Monoclinic NiPt2Fe3 from first principles

This crystal was derived from NiFe (R-3m; itself made from Ni by substitution) by replacing 66.7% of the Ni by Pt in an ordered pattern.

How was it computed?
Structure relaxed by PBE in a DFT program. Relaxed separately: the machine-learned potential PET-OMat-S.

Computing times, on virtual CPUs of a shared Intel Xeon (Granite Rapids) server
Method | k-points | One run
PBE | 10×10×9 | 2 min on 6 CPUs
PET-OMat-S | n/a | under 1 s on 1 CPU
One run is the wall time to compute the 6-atom cell from scratch, at fixed geometry with those k-points, plus any analysis of its bands, orbitals and charges, which differs between methods.

The density of states is a broadened average over interpolated bands, and can be 20% or more from the value at the Fermi level itself. Bulk NiPt2Fe3 was computed with parallel spins. At its relaxed geometry under PBE, the lower of two antiparallel starts ends about 25 meV per magnetic atom higher, and no other order was tried.

What does the calculation predict?
Formation energy (eV/atom): PBE gives −0.083, PET-OMat-S gives −0.102
Spin moment per atom (μB): PBE gives 1.62
Volume per atom (Å³): PBE gives 13.25, PET-OMat-S gives 13.18
Bulk modulus (GPa): PET-OMat-S gives 178
Density of states within 0.4 eV of E_F (states/eV per atom): PBE gives 0.97

It has no band gap in PBE, and the states at the Fermi level are mainly Fe d and Pt d. The force field EAM disagrees on the volume per atom, giving 11.88 Å³.

What is known of its stability?
At 0 K, PET-OMat-S finds no imaginary vibration in a supercell of 48 atoms. Its PBE energy of mixing from NiFe and PtFe in the R-3m structure is −7 meV/atom.

Where are the atoms?
The crystal is monoclinic (C2/m). Its primitive cell in POSCAR format:
NiPt2Fe3
1.0
-3.9938 -2.3073 -0.0022
-3.9926 2.3051 -0.0044
1.3273 -0.7663 -4.3156
Fe Pt Ni
3 2 1
Direct
0.0103 0.9949 0
0.3333 0.3333 0
0.6564 0.6718 0
0.9995 0.5003 0.5
0.6672 0.1664 0.5
0.3333 0.8333 0.5